Relaxed structures: GaNbC2

In GaNbC2, every Ga atom was replaced by Al, In or Tl. Each began in the structure of GaNbC2, and the atoms and the lattice relaxed within its symmetry.

AlNbC2 (P63mc), relaxed in PBE (GPAW) (doubtful):
{"group": "P6_3mc", "cell": {"a": 3.405, "c": 10.657}, "sites": [["Al", "2a", 0, 0, 0.1957], ["C", "2a", 0, 0, 0.4981], ["C", "2b", "1/3", "2/3", 0.2492], ["Nb", "2b", "1/3", "2/3", 0.433]]}

InNbC2 (P63mc), relaxed in PBE (GPAW) (doubtful):
{"group": "P6_3mc", "cell": {"a": 3.563, "c": 11.382}, "sites": [["C", "2a", 0, 0, 0.485], ["C", "2b", "1/3", "2/3", 0.2641], ["In", "2a", 0, 0, 0.1915], ["Nb", "2b", "1/3", "2/3", 0.4354]]}

AlNbC2 (P63mc), held on the lattice of GaNbC2, relaxed in PBE (GPAW):
{"group": "P6_3mc", "cell": {"a": 3.436, "c": 10.879}, "sites": [["Al", "2a", 0, 0, 0.1957], ["C", "2a", 0, 0, 0.4973], ["C", "2b", "1/3", "2/3", 0.2507], ["Nb", "2b", "1/3", "2/3", 0.4323]]}
